Relaxed structures: Y2SSe2

In Y2SSe2, a fraction x of the Se atoms was replaced by Te. Every composition used one cell of 15 atoms with 6 of these sites, and the atoms and the lattice relaxed.

Y6S3Te2Se4 (P1), relaxed in rev-vdW-DF2 (VASP):
15
Lattice="-6.2074 -3.5826 -0.0104 -6.2064 3.5809 -0.0051 2.0569 -1.2006 -9.6271" pbc="T T T"
Y -10.259 -1.197 -9.624
Y -6.213 -1.225 -9.615
Y -2.171 -1.197 -9.615
Se -4.162 -2.402 -7.698
Te -6.217 1.214 -7.707
Se -2.065 1.18 -7.691
Y -8.331 -0.032 -5.761
Y -4.106 -0.027 -5.757
Y -6.221 -3.535 -5.735
S -6.214 -1.155 -4.627
S -2.063 -1.225 -4.623
S -4.177 2.368 -4.62
Te -2.062 1.155 -1.657
Se -4.097 -2.371 -1.382
Se -6.236 1.211 -1.381

Y2STeSe (Cm), relaxed in rev-vdW-DF2 (VASP):
{"group": "Cm", "cell": {"a": 7.2, "b": 12.462, "c": 10.011, "beta": 103.99}, "sites": [["S", "2a", 0.3434, 0.5, 0.5174], ["S", "4b", 0.3375, 0.1637, 0.5176], ["Se", "2a", 0.2815, 0, 0.8635], ["Se", "4b", 0.0689, 0.3323, 0.2034], ["Te", "2a", 0.064, 0, 0.202], ["Te", "4b", 0.2804, 0.336, 0.833], ["Y", "2a", 0.1544, 0.5, 0.0071], ["Y", "2a", 0.4742, 0, 0.4019], ["Y", "4b", 0.1772, 0.1686, 0.0077], ["Y", "4b", 0.4646, 0.3298, 0.404]]}

Y6S3Te5Se (Cm), relaxed in rev-vdW-DF2 (VASP):
{"group": "Cm", "cell": {"a": 7.292, "b": 12.63, "c": 10.132, "beta": 103.87}, "sites": [["S", "2a", 0.3312, 0.5, 0.4824], ["S", "4b", 0.3258, 0.1686, 0.4829], ["Se", "2a", 0.0981, 0.5, 0.7943], ["Te", "2a", 0.3825, 0, 0.1641], ["Te", "4b", 0.0985, 0.1666, 0.7954], ["Te", "4b", 0.3907, 0.3306, 0.1639], ["Y", "2a", 0.203, 0, 0.5907], ["Y", "2a", 0.488, 0.5, 0.993], ["Y", "4b", 0.0025, 0.3381, 0.993], ["Y", "4b", 0.1939, 0.3365, 0.5908]]}

Y2STe2 (R3m), relaxed in r2SCAN+D3(BJ) (VASP):
{"group": "R3m", "cell": {"a": 4.258, "c": 29.849}, "sites": [["S", "3a", 0, 0, 0.8281], ["Te", "3a", 0, 0, 0.3876], ["Te", "3a", 0, 0, 0.5983], ["Y", "3a", 0, 0, 0.1952], ["Y", "3a", 0, 0, 0.9993]]}

Y2STe2 (R3m), relaxed in rev-vdW-DF2 (VASP):
{"group": "R3m", "cell": {"a": 4.241, "c": 29.774}, "sites": [["S", "3a", 0, 0, 0.8272], ["Te", "3a", 0, 0, 0.3885], ["Te", "3a", 0, 0, 0.5983], ["Y", "3a", 0, 0, 0.1952], ["Y", "3a", 0, 0, 0.9994]]}
